Relaxed structures: ScTaO4

Superlattices of ScTaO4 and ScNbO4 were built with (001) interfaces. Each has n planes of Ta and then n of Nb, and n was varied. Indices refer to the conventional cell of the ordered crystal (P2/c). Each stands free: its atoms and lattice relaxed, so the two kinds of layer share one in-plane lattice. The two pure crystals are given unstrained, in the same structure.

ScTaO4 (P2/c), relaxed in LDA (GPAW):
{"group": "P2/c", "cell": {"a": 4.755, "b": 5.603, "c": 5.039, "beta": 91.35}, "sites": [["O", "4g", 0.235, 0.1129, 0.5928], ["O", "4g", 0.2811, 0.3943, 0.0647], ["Sc", "2e", 0, 0.1783, 0.25], ["Ta", "2f", 0.5, 0.3202, 0.75]]}

Sc2TaNbO8 (P2), 1 + 1 superlattice, relaxed in LDA (GPAW) (doubtful):
{"group": "P2", "cell": {"a": 4.758, "b": 5.592, "c": 5.023, "beta": 91.25}, "sites": [["Nb", "1b", 0, 0.6857, 0.5], ["O", "2e", 0.2178, 0.6049, 0.1875], ["O", "2e", 0.2203, 0.3944, 0.6869], ["O", "2e", 0.2642, 0.8861, 0.657], ["O", "2e", 0.2646, 0.1108, 0.158], ["Sc", "1c", 0.5, 0.8197, 0], ["Sc", "1d", 0.5, 0.1831, 0.5], ["Ta", "1a", 0, 0.3193, 0]]}
